Relaxed structures: HgZn2Te3

In HgZn2Te3, one Te atom in 18 (site 1 of 6) was replaced by Se, Br or Sb. All runs used one cell of 36 atoms, in which the atoms and the lattice relaxed.

HgZn2Te3 (Cm), relaxed in r2SCAN:
{"group": "Cm", "cell": {"a": 16.46, "b": 4.406, "c": 10.561, "beta": 105.76}, "sites": [["Hg", "2a", 0.2198, 0, 0.4493], ["Hg", "2a", 0.2777, 0, 0.0543], ["Te", "2a", 0.0914, 0, 0.5788], ["Te", "2a", 0.1438, 0, 0.174], ["Te", "2a", 0.2637, 0.5, 0.8823], ["Te", "2a", 0.33, 0.5, 0.5174], ["Te", "2a", 0.437, 0, 0.2444], ["Te", "2a", 0.4861, 0, 0.8497], ["Zn", "2a", 0.052, 0.5, 0.1091], ["Zn", "2a", 0.1076, 0.5, 0.7254], ["Zn", "2a", 0.3929, 0.5, 0.7756], ["Zn", "2a", 0.4479, 0.5, 0.3897]]}

HgZn2Te3 (Cm), relaxed in PBEsol:
{"group": "Cm", "cell": {"a": 16.306, "b": 4.371, "c": 10.472, "beta": 105.74}, "sites": [["Hg", "2a", 0.2199, 0, 0.4492], ["Hg", "2a", 0.2777, 0, 0.0539], ["Te", "2a", 0.0914, 0, 0.5788], ["Te", "2a", 0.1441, 0, 0.1743], ["Te", "2a", 0.2637, 0.5, 0.8826], ["Te", "2a", 0.3298, 0.5, 0.5175], ["Te", "2a", 0.4368, 0, 0.2442], ["Te", "2a", 0.4861, 0, 0.8499], ["Zn", "2a", 0.0521, 0.5, 0.1093], ["Zn", "2a", 0.1075, 0.5, 0.7253], ["Zn", "2a", 0.3931, 0.5, 0.7757], ["Zn", "2a", 0.4478, 0.5, 0.3894]]}

HgZn2Te3 (Cm), relaxed in r2SCAN+D4:
{"group": "Cm", "cell": {"a": 16.394, "b": 4.385, "c": 10.516, "beta": 105.79}, "sites": [["Hg", "2a", 0.2196, 0, 0.4496], ["Hg", "2a", 0.2778, 0, 0.0544], ["Te", "2a", 0.0912, 0, 0.5789], ["Te", "2a", 0.1439, 0, 0.174], ["Te", "2a", 0.2638, 0.5, 0.8821], ["Te", "2a", 0.33, 0.5, 0.5172], ["Te", "2a", 0.4372, 0, 0.2443], ["Te", "2a", 0.4861, 0, 0.8497], ["Zn", "2a", 0.0521, 0.5, 0.109], ["Zn", "2a", 0.1076, 0.5, 0.7256], ["Zn", "2a", 0.393, 0.5, 0.7755], ["Zn", "2a", 0.4478, 0.5, 0.3895]]}

HgZn2Te3 (Cm), relaxed in HSE06:
{"group": "Cm", "cell": {"a": 16.493, "b": 4.426, "c": 10.591, "beta": 105.74}, "sites": [["Hg", "2a", 0.2203, 0, 0.4484], ["Hg", "2a", 0.2778, 0, 0.0541], ["Te", "2a", 0.0921, 0, 0.5778], ["Te", "2a", 0.1447, 0, 0.1745], ["Te", "2a", 0.2636, 0.5, 0.8847], ["Te", "2a", 0.3288, 0.5, 0.5174], ["Te", "2a", 0.4363, 0, 0.2437], ["Te", "2a", 0.486, 0, 0.8494], ["Zn", "2a", 0.0523, 0.5, 0.1093], ["Zn", "2a", 0.1078, 0.5, 0.7247], ["Zn", "2a", 0.3926, 0.5, 0.7761], ["Zn", "2a", 0.4475, 0.5, 0.3898]]}

Se substituting for Te (site 1 of 6) in HgZn2Te3 (Cm), 1 in 18, relaxed in r2SCAN:
36
Lattice="-8.1901 -6.5896 -0.0098 8.1901 -6.5896 0.0098 -2.8718 0 10.132" pbc="T T T"
Hg 4.421 -8.737 0.492
Hg -3.789 -6.59 0.548
Hg 4.421 -4.442 0.492
Zn 0.541 -10.979 1.101
Zn 0.536 -6.59 1.099
Zn 0.541 -2.2 1.101
Te 1.879 -8.778 1.736
Te 1.879 -4.401 1.736
Te -6.332 -6.59 1.753
Te -1.74 -10.993 2.472
Te -1.723 -6.59 2.479
Te -1.74 -2.187 2.472
Zn -1.964 -8.783 3.957
Zn 6.194 -6.59 3.979
Zn -1.964 -4.396 3.957
Hg 2.307 -8.795 4.53
Hg -5.879 -6.59 4.544
Hg 2.307 -4.384 4.53
Te -4.267 -8.786 5.239
Te -4.267 -4.394 5.239
Te 3.886 -6.59 5.28
Te -0.149 -8.779 5.893
Te -8.359 -6.59 5.859
Te -0.149 -4.401 5.893
Zn -0.349 -10.991 7.356
Zn -0.187 -6.59 7.433
Zn -0.349 -2.188 7.356
Zn -3.963 -8.778 7.856
Zn 4.044 -6.59 7.922
Zn -3.963 -4.402 7.856
Te -2.713 -11.007 8.612
Te -2.619 -6.59 8.601
Te -2.713 -2.172 8.612
Te -6.405 -8.793 8.926
Te -6.405 -4.386 8.926
Se 1.776 -6.59 8.956

Se substituting for Te (site 1 of 6) in HgZn2Te3 (Cm), 1 in 18, relaxed in PBEsol:
36
Lattice="-8.1156 -6.539 -0.0107 8.1156 -6.539 0.0107 -2.8444 0 10.0471" pbc="T T T"
Hg 4.38 -8.669 0.485
Hg -3.756 -6.539 0.536
Hg 4.38 -4.409 0.485
Zn 0.537 -10.894 1.095
Zn 0.53 -6.539 1.092
Zn 0.537 -2.184 1.095
Te 1.863 -8.71 1.725
Te -6.273 -6.539 1.739
Te 1.863 -4.368 1.725
Te -1.728 -10.908 2.449
Te -1.728 -2.17 2.449
Te -1.713 -6.539 2.456
Zn -1.944 -8.716 3.92
Zn 6.14 -6.539 3.943
Zn -1.944 -4.362 3.92
Hg 2.289 -8.727 4.492
Hg -5.818 -6.539 4.502
Hg 2.289 -4.351 4.492
Te -4.23 -8.719 5.195
Te 3.85 -6.539 5.238
Te -4.23 -4.359 5.195
Te -0.147 -8.71 5.844
Te -8.279 -6.539 5.807
Te -0.147 -4.368 5.844
Zn -0.346 -10.907 7.292
Zn -0.346 -2.171 7.292
Zn -0.186 -6.539 7.37
Zn -3.922 -8.709 7.792
Zn -3.922 -4.369 7.792
Zn 4.011 -6.539 7.86
Te -2.688 -10.923 8.54
Te -2.593 -6.539 8.529
Te -2.688 -2.155 8.54
Te -6.346 -8.726 8.852
Se 1.759 -6.539 8.893
Te -6.346 -4.352 8.852

Se substituting for Te (site 1 of 6) in HgZn2Te3 (Cm), 1 in 18, relaxed in r2SCAN+D4:
36
Lattice="-8.1566 -6.5586 -0.008 8.1566 -6.5586 0.008 -2.8621 0 10.0881" pbc="T T T"
Hg 4.406 -8.695 0.49
Hg -3.773 -6.559 0.547
Hg 4.406 -4.423 0.49
Zn 0.54 -10.927 1.096
Zn 0.535 -6.559 1.093
Zn 0.54 -2.19 1.096
Te 1.873 -8.736 1.726
Te -6.305 -6.559 1.747
Te 1.873 -4.381 1.726
Te -1.731 -10.941 2.461
Te -1.714 -6.559 2.469
Te -1.731 -2.176 2.461
Zn -1.957 -8.742 3.938
Zn -1.957 -4.375 3.938
Zn 6.166 -6.559 3.959
Hg 2.292 -8.755 4.51
Hg -5.86 -6.559 4.528
Hg 2.292 -4.363 4.51
Te -4.249 -8.744 5.215
Te -4.249 -4.373 5.215
Te 3.869 -6.559 5.255
Te -8.329 -6.559 5.836
Te -0.153 -8.737 5.869
Te -0.153 -4.38 5.869
Zn -0.351 -10.939 7.326
Zn -0.351 -2.178 7.326
Zn -0.189 -6.559 7.401
Zn -3.947 -8.736 7.822
Zn -3.947 -4.381 7.822
Zn 4.027 -6.559 7.886
Te -2.704 -10.956 8.575
Te -2.61 -6.559 8.563
Te -2.704 -2.161 8.575
Te -6.379 -8.752 8.886
Se 1.768 -6.559 8.916
Te -6.379 -4.365 8.886

Se substituting for Te (site 1 of 6) in HgZn2Te3 (Cm), 1 in 18, relaxed in HSE06:
36
Lattice="-8.2078 -6.6191 -0.0105 8.2078 -6.6191 0.0105 -2.8772 0 10.1586" pbc="T T T"
Hg 4.428 -8.774 0.492
Hg -3.798 -6.619 0.544
Hg 4.428 -4.464 0.492
Zn 0.546 -11.027 1.107
Zn 0.54 -6.619 1.105
Zn 0.546 -2.211 1.107
Te 1.893 -8.816 1.749
Te 1.893 -4.422 1.749
Te -6.334 -6.619 1.762
Te -1.756 -11.042 2.469
Te -1.741 -6.619 2.477
Te -1.756 -2.196 2.469
Zn -1.974 -8.823 3.966
Zn 6.206 -6.619 3.988
Zn -1.974 -4.415 3.966
Hg 2.326 -8.832 4.538
Hg -5.877 -6.619 4.545
Hg 2.326 -4.406 4.538
Te -4.293 -8.825 5.252
Te 3.881 -6.619 5.295
Te -4.293 -4.413 5.252
Te -0.135 -8.817 5.897
Te -8.359 -6.619 5.863
Te -0.135 -4.421 5.897
Zn -0.341 -11.039 7.367
Zn -0.183 -6.619 7.447
Zn -0.341 -2.199 7.367
Zn -3.978 -8.817 7.882
Zn -3.978 -4.421 7.882
Zn 4.049 -6.619 7.952
Te -2.715 -11.056 8.63
Te -2.626 -6.619 8.621
Te -2.715 -2.182 8.63
Te -6.427 -8.834 8.973
Se 1.772 -6.619 9.008
Te -6.427 -4.404 8.973

Br substituting for Te (site 1 of 6) in HgZn2Te3 (Cm), 1 in 18, relaxed in r2SCAN:
36
Lattice="-8.2475 -6.6038 -0.0572 8.2475 -6.6038 0.0572 -2.8332 0 10.2145" pbc="T T T"
Hg -3.809 -6.604 0.465
Hg 4.475 -9.035 0.769
Hg 4.475 -4.173 0.769
Zn 0.566 -11.019 1.126
Zn 0.516 -6.604 1.101
Zn 0.566 -2.189 1.126
Te -6.349 -6.604 1.731
Te 1.838 -8.791 1.784
Te 1.838 -4.416 1.784
Te -1.757 -6.604 2.462
Te -1.668 -11.033 2.571
Te -1.668 -2.175 2.571
Zn -1.934 -8.786 3.988
Zn -1.934 -4.421 3.988
Zn 6.279 -6.604 4.123
Hg -5.873 -6.604 4.536
Hg 2.362 -8.837 4.575
Hg 2.362 -4.371 4.575
Te -4.254 -8.802 5.265
Te 3.932 -6.604 5.331
Te -4.254 -4.406 5.265
Te -0.125 -8.817 5.924
Te -8.371 -6.604 5.877
Te -0.125 -4.39 5.924
Zn -0.282 -6.604 7.35
Zn -0.336 -11.019 7.421
Zn -0.336 -2.189 7.421
Zn -3.954 -8.793 7.886
Zn 4.289 -6.604 7.921
Zn -3.954 -4.415 7.886
Te -2.694 -11.014 8.703
Te -2.612 -6.604 8.672
Te -2.694 -2.193 8.703
Te -6.422 -8.82 8.914
Br 1.83 -6.604 8.868
Te -6.422 -4.388 8.914

Br substituting for Te (site 1 of 6) in HgZn2Te3 (Cm), 1 in 18, relaxed in PBEsol:
36
Lattice="-8.1586 -6.5559 -0.0574 8.1586 -6.5559 0.0574 -2.8018 0 10.1216" pbc="T T T"
Hg -3.76 -6.556 0.449
Hg 4.434 -8.912 0.727
Hg 4.434 -4.2 0.727
Zn 0.565 -10.94 1.117
Zn 0.515 -6.556 1.095
Zn 0.565 -2.172 1.117
Te -6.271 -6.556 1.717
Te 1.83 -8.728 1.769
Te 1.83 -4.384 1.769
Te -1.744 -6.556 2.438
Te -1.658 -10.953 2.543
Te -1.658 -2.158 2.543
Zn -1.917 -8.723 3.943
Zn -1.917 -4.389 3.943
Zn 6.206 -6.556 4.085
Hg 2.336 -8.773 4.532
Hg -5.806 -6.556 4.491
Hg 2.336 -4.339 4.532
Te -4.215 -8.738 5.218
Te -4.215 -4.374 5.218
Te 3.876 -6.556 5.288
Te -8.276 -6.556 5.822
Te -0.126 -8.757 5.871
Te -0.126 -4.355 5.871
Zn -0.273 -6.556 7.286
Zn -0.332 -10.941 7.354
Zn -0.332 -2.171 7.354
Zn -3.908 -8.728 7.818
Zn -3.908 -4.384 7.818
Zn 4.24 -6.556 7.861
Te -2.666 -10.933 8.627
Te -2.585 -6.556 8.596
Te -2.666 -2.179 8.627
Te -6.354 -8.766 8.845
Br 1.806 -6.556 8.825
Te -6.354 -4.346 8.845

Br substituting for Te (site 1 of 6) in HgZn2Te3 (Cm), 1 in 18, relaxed in r2SCAN+D4:
36
Lattice="-8.2136 -6.571 -0.0584 8.2136 -6.571 0.0584 -2.8197 0 10.1667" pbc="T T T"
Hg -3.788 -6.571 0.458
Hg 4.466 -8.971 0.759
Hg 4.466 -4.171 0.759
Zn 0.568 -10.964 1.121
Zn 0.514 -6.571 1.095
Zn 0.568 -2.178 1.121
Te -6.317 -6.571 1.721
Te 1.837 -8.746 1.77
Te 1.837 -4.396 1.77
Te -1.748 -6.571 2.449
Te -1.657 -10.98 2.559
Te -1.657 -2.162 2.559
Zn -1.926 -8.742 3.966
Zn -1.926 -4.4 3.966
Zn 6.251 -6.571 4.109
Hg -5.852 -6.571 4.515
Hg 2.349 -8.794 4.55
Hg 2.349 -4.348 4.55
Te -4.235 -8.758 5.238
Te -4.235 -4.384 5.238
Te 3.913 -6.571 5.31
Te -0.126 -8.774 5.897
Te -8.337 -6.571 5.852
Te -0.126 -4.368 5.897
Zn -0.281 -6.571 7.321
Zn -0.338 -10.963 7.39
Zn -0.338 -2.179 7.39
Zn -3.938 -8.749 7.848
Zn -3.938 -4.393 7.848
Zn 4.267 -6.571 7.892
Te -2.602 -6.571 8.632
Te -2.685 -10.96 8.665
Te -2.685 -2.182 8.665
Br 1.82 -6.571 8.841
Te -6.395 -8.782 8.87
Te -6.395 -4.36 8.87

Br substituting for Te (site 1 of 6) in HgZn2Te3 (Cm), 1 in 18, relaxed in HSE06:
36
Lattice="-8.2772 -6.6328 -0.0157 8.2772 -6.6328 0.0157 -2.8951 0 10.2543" pbc="T T T"
Hg -3.831 -6.633 0.491
Hg 4.427 -8.946 0.691
Hg 4.427 -4.319 0.691
Zn 0.558 -11.072 1.136
Zn 0.496 -6.633 1.135
Zn 0.558 -2.193 1.136
Te 1.834 -8.833 1.817
Te -6.36 -6.633 1.782
Te 1.834 -4.433 1.817
Te -1.717 -11.078 2.533
Te -1.798 -6.633 2.491
Te -1.717 -2.187 2.533
Zn -1.984 -8.844 3.992
Zn -1.984 -4.421 3.992
Zn 6.299 -6.633 4.059
Hg 2.335 -8.865 4.609
Hg -5.918 -6.633 4.587
Hg 2.335 -4.401 4.609
Te -4.317 -8.845 5.298
Te 3.931 -6.633 5.292
Te -4.317 -4.421 5.298
Te -0.155 -8.856 5.938
Te -8.408 -6.633 5.934
Te -0.155 -4.409 5.938
Zn -0.344 -6.633 7.365
Zn -0.327 -11.064 7.453
Zn -0.327 -2.201 7.453
Zn -4.019 -8.838 7.939
Zn 4.313 -6.633 7.892
Zn -4.019 -4.428 7.939
Te -2.709 -11.061 8.728
Te -2.67 -6.633 8.719
Te -2.709 -2.205 8.728
Br 1.849 -6.633 8.815
Te -6.469 -8.876 9.042
Te -6.469 -4.389 9.042

Sb substituting for Te (site 1 of 6) in HgZn2Te3 (Cm), 1 in 18, relaxed in r2SCAN:
36
Lattice="-8.246 -6.5458 -0.0018 8.246 -6.5458 0.0018 -2.9014 0 10.2106" pbc="T T T"
Hg 4.412 -8.502 0.52
Hg -3.843 -6.546 0.535
Hg 4.412 -4.59 0.52
Zn 0.535 -10.903 1.119
Zn 0.532 -6.546 1.146
Zn 0.535 -2.189 1.119
Te 1.885 -8.729 1.803
Te -6.368 -6.546 1.793
Te 1.885 -4.362 1.803
Te -1.754 -10.903 2.473
Te -1.773 -6.546 2.485
Te -1.754 -2.188 2.473
Zn -2.017 -8.734 3.975
Zn 6.292 -6.546 3.959
Zn -2.017 -4.358 3.975
Hg 2.308 -8.691 4.603
Hg -5.916 -6.546 4.598
Hg 2.308 -4.401 4.603
Te -4.305 -8.743 5.303
Te 4.001 -6.546 5.28
Te -4.305 -4.349 5.303
Te -0.19 -8.722 5.89
Te -8.402 -6.546 5.911
Te -0.19 -4.37 5.89
Zn -0.309 -10.898 7.41
Zn -0.366 -6.546 7.432
Zn -0.309 -2.194 7.41
Zn -4.03 -8.733 7.933
Zn 4.239 -6.546 7.928
Zn -4.03 -4.359 7.933
Te -2.66 -10.904 8.686
Te -2.715 -6.546 8.706
Te -2.66 -2.188 8.686
Sb 1.805 -6.546 8.861
Te -6.459 -8.776 9.034
Te -6.459 -4.316 9.034

Sb substituting for Te (site 1 of 6) in HgZn2Te3 (Cm), 1 in 18, relaxed in PBEsol:
36
Lattice="-8.1694 -6.4912 -0.0023 8.1694 -6.4912 0.0023 -2.8738 0 10.1242" pbc="T T T"
Hg 4.372 -8.445 0.517
Hg -3.805 -6.491 0.524
Hg 4.372 -4.537 0.517
Zn 0.532 -10.812 1.111
Zn 0.526 -6.491 1.137
Zn 0.532 -2.171 1.111
Te 1.872 -8.655 1.791
Te -6.305 -6.491 1.781
Te 1.872 -4.327 1.791
Te -1.742 -10.813 2.447
Te -1.742 -2.17 2.447
Te -1.762 -6.491 2.46
Zn -1.997 -8.662 3.938
Zn 6.235 -6.491 3.923
Zn -1.997 -4.32 3.938
Hg 2.29 -8.619 4.563
Hg -5.858 -6.491 4.557
Hg 2.29 -4.363 4.563
Te 3.963 -6.491 5.239
Te -4.267 -8.671 5.259
Te -4.267 -4.311 5.259
Te -0.187 -8.646 5.839
Te -0.187 -4.336 5.839
Te -8.323 -6.491 5.861
Zn -0.306 -10.804 7.346
Zn -0.306 -2.178 7.346
Zn -0.369 -6.491 7.368
Zn -3.993 -8.662 7.869
Zn 4.206 -6.491 7.862
Zn -3.993 -4.321 7.869
Te -2.634 -10.813 8.614
Te -2.693 -6.491 8.635
Te -2.634 -2.17 8.614
Sb 1.789 -6.491 8.785
Te -6.401 -8.708 8.963
Te -6.401 -4.275 8.963

Sb substituting for Te (site 1 of 6) in HgZn2Te3 (Cm), 1 in 18, relaxed in r2SCAN+D4:
36
Lattice="-8.2123 -6.5124 -0.001 8.2123 -6.5124 0.001 -2.8904 0 10.1683" pbc="T T T"
Hg 4.395 -8.454 0.521
Hg -3.827 -6.512 0.532
Hg 4.395 -4.571 0.521
Zn 0.534 -10.847 1.113
Zn 0.531 -6.512 1.141
Zn 0.534 -2.178 1.113
Te 1.88 -8.685 1.797
Te -6.34 -6.512 1.787
Te 1.88 -4.34 1.797
Te -1.745 -10.847 2.46
Te -1.766 -6.512 2.472
Te -1.745 -2.178 2.46
Zn 6.268 -6.512 3.94
Zn -2.012 -8.69 3.955
Zn -2.012 -4.335 3.955
Hg 2.293 -8.645 4.588
Hg -5.896 -6.512 4.581
Hg 2.293 -4.38 4.588
Te -4.287 -8.699 5.281
Te 3.987 -6.512 5.257
Te -4.287 -4.325 5.281
Te -0.195 -8.677 5.864
Te -8.37 -6.512 5.889
Te -0.195 -4.348 5.864
Zn -0.308 -10.841 7.382
Zn -0.369 -6.512 7.401
Zn -0.308 -2.184 7.382
Zn -4.015 -8.689 7.901
Zn 4.226 -6.512 7.894
Zn -4.015 -4.336 7.901
Te -2.648 -10.848 8.65
Te -2.705 -6.512 8.673
Te -2.648 -2.177 8.65
Sb 1.799 -6.512 8.815
Te -6.432 -8.735 8.998
Te -6.432 -4.29 8.998

Sb substituting for Te (site 1 of 6) in HgZn2Te3 (Cm), 1 in 18, relaxed in HSE06:
36
Lattice="-8.2794 -6.5512 -0.0208 8.2794 -6.5512 0.0208 -2.8897 0 10.2538" pbc="T T T"
Hg -3.845 -6.551 0.528
Hg 4.442 -8.53 0.583
Hg 4.442 -4.572 0.583
Zn 0.549 -10.913 1.115
Zn 0.53 -6.551 1.134
Zn 0.549 -2.189 1.115
Te 1.9 -8.73 1.823
Te -6.372 -6.551 1.785
Te 1.9 -4.372 1.823
Te -1.752 -10.918 2.483
Te -1.789 -6.551 2.477
Te -1.752 -2.184 2.483
Zn -2.016 -8.739 3.996
Zn 6.323 -6.551 4.018
Zn -2.016 -4.363 3.996
Hg 2.337 -8.7 4.616
Hg -5.92 -6.551 4.584
Hg 2.337 -4.402 4.616
Te -4.328 -8.749 5.312
Te 4.005 -6.551 5.323
Te -4.328 -4.353 5.312
Te -0.165 -8.726 5.901
Te -8.401 -6.551 5.914
Te -0.165 -4.376 5.901
Zn -0.291 -10.9 7.438
Zn -0.291 -2.202 7.438
Zn -0.337 -6.551 7.465
Zn -4.035 -8.745 7.954
Zn 4.255 -6.551 7.984
Zn -4.035 -4.358 7.954
Te -2.653 -10.914 8.714
Te -2.715 -6.551 8.728
Te -2.653 -2.189 8.714
Sb 1.815 -6.551 8.945
Te -6.476 -8.803 9.077
Te -6.476 -4.3 9.077
